Computed properties of CaGeF6 (P-31c)

This crystal was derived from MgTiF6 (P-31c) by replacing Ti by Ge, then replacing Mg by Ca.

How was it computed?
r2SCAN: meta-GGA DFT (VASP), gave the structure
HSE06: hybrid DFT (VASP), at the r2SCAN geometry
PBEsol: plane-wave DFT (GPAW), relaxed for itself

Computing times, on virtual CPUs of a shared AMD EPYC server
Method | k-points | One run
r2SCAN (VASP) | 6×6×3 | not given
PBEsol (GPAW) | 6×6×3 | 4.9 min on 2 CPUs
SCAN (VASP) | 6×6×3 | not given
HSE06 (VASP) | 3×3×2 | not given
HSE06+BSE (VASP) | 4×4×2 | not given
One run is the wall time to compute the 16-atom cell from scratch, at fixed geometry with those k-points, plus any analysis of its bands, orbitals and charges, which differs between methods. Semilocal runs correct the energies, forces and stresses of HSE06 (VASP) for a coarse k-mesh, and a single run's time leaves them out. The time of a method with +BSE in its name includes its semilocal bands and screening, but not the run whose gap it borrows.

Optical values are for the mean permittivity over polarisations, from direct transitions, broadened by 0.1 eV or more, and lack excitons, local fields and phonons. They have a k-mesh of their own (10×10×6), which can leave them a few per cent off. For HSE06 they come from the transitions of r2SCAN, all moved by the difference between the direct gaps, which can jump by a few tenths of an eV where that gap changes its k-point or its bands. The onset of absorption is not the band gap. In tests on known crystals, it was typically 23% too low in PBEsol and 8% too low in r2SCAN, but 9% too high with the hybrid HSE06. The HSE06 k-mesh is coarse, which can put its gap about 0.05 eV off.

Where are the atoms?
The crystal is trigonal (P-31c). Its primitive cell in extended XYZ format, in Å:
16
Lattice="0 4.4303 2.5578 0 -4.4303 2.5578 9.655 0 0" pbc="T T T"
F 1.051 -1.261 0.754
F 8.604 1.261 4.361
F 1.051 -0.023 3.646
F 8.604 0.023 1.469
F 1.051 -3.146 3.273
F 8.604 3.146 1.843
F 3.777 -1.261 4.361
F 5.878 1.261 0.754
F 3.777 -0.023 1.469
F 5.878 0.023 3.646
F 3.777 -3.146 1.843
F 5.878 3.146 3.273
Ca 2.414 -1.477 2.558
Ca 7.241 1.477 2.558
Ge 0 0 0
Ge 4.828 0 0

What does the calculation predict?
Method | Band gap (eV) | Formation energy (eV/atom) | Volume per atom (Å³) | Onset of strong absorption (10 per μm), in eV
r2SCAN | 7.27 | −3.300 | 13.68 | 8.11
HSE06 | 8.83 | n/a | n/a | 9.52
PBEsol | 6.17 | −3.060 | 14.07 | 7.00

In r2SCAN the gap is nearly direct; the valence edge is mainly F p; the conduction edge is mainly Ge s, F p and F s. GLLB-SC in the program GPAW has no result, as it didn't converge within the allowed steps. Excitons were added by the Bethe-Salpeter equation (HSE06+BSE, in VASP), on PBEsol bands moved rigidly to the gap of HSE06. In tests, such excitons' binding energies lay up to 35% above those of published calculations. The ions are held still. In a polar crystal their screening weakens the real binding, at times severalfold if it is well under 1 eV. The equation's k-mesh and limited bands can put its refractive index 5% off, or 10% near the absorption edge. HSE06's gap is often 1 to 3 eV too narrow in a wide-gap crystal, and about 1 eV in a thin film, which puts the excitons too low by as much, and an index up to 15% too high. In HSE06+BSE, the lowest direct exciton's binding energy is 2.79 eV, the lowest bright exciton's energy is 6.61 eV, the onset of strong absorption is 6.55 eV and the mean refractive index at 589 nm is 1.48. The binding energy counts from the smallest direct gap, and that exciton is dark or weak.

What has been measured?
A sample of this composition has been made, with a cell that fits R-3 (Schäfer et al., 2022).